Relaxed structures: CdSe

One point defect at a time was put into CdSe: Se vacancy; Cd vacancy. The perfect cell has 32 atoms. Its lattice was held, and the atoms relaxed.

A neutral Se vacancy in CdSe (F-43m), 32-atom cell, relaxed in PBE (VASP):
{"group": "Fmm2", "cell": {"a": 17.542, "b": 17.542, "c": 12.404}, "sites": [["Cd", "8c", 0, 0.126, 0.6231], ["Cd", "8c", 0, 0.1466, 0.1452], ["Cd", "8d", 0.0826, 0, 0.8887], ["Cd", "8d", 0.1304, 0, 0.381], ["Cd", "16e", 0.1294, 0.2458, 0.8708], ["Cd", "16e", 0.2472, 0.1196, 0.6204], ["Se", "4a", 0, 0, 0.4975], ["Se", "8b", 0.25, 0.25, 0.0027], ["Se", "8c", 0, 0.2499, 0.9923], ["Se", "8d", 0.2351, 0, 0.9892], ["Se", "16e", 0.1239, 0.1205, 0.7495], ["Se", "16e", 0.1279, 0.1244, 0.251]]}
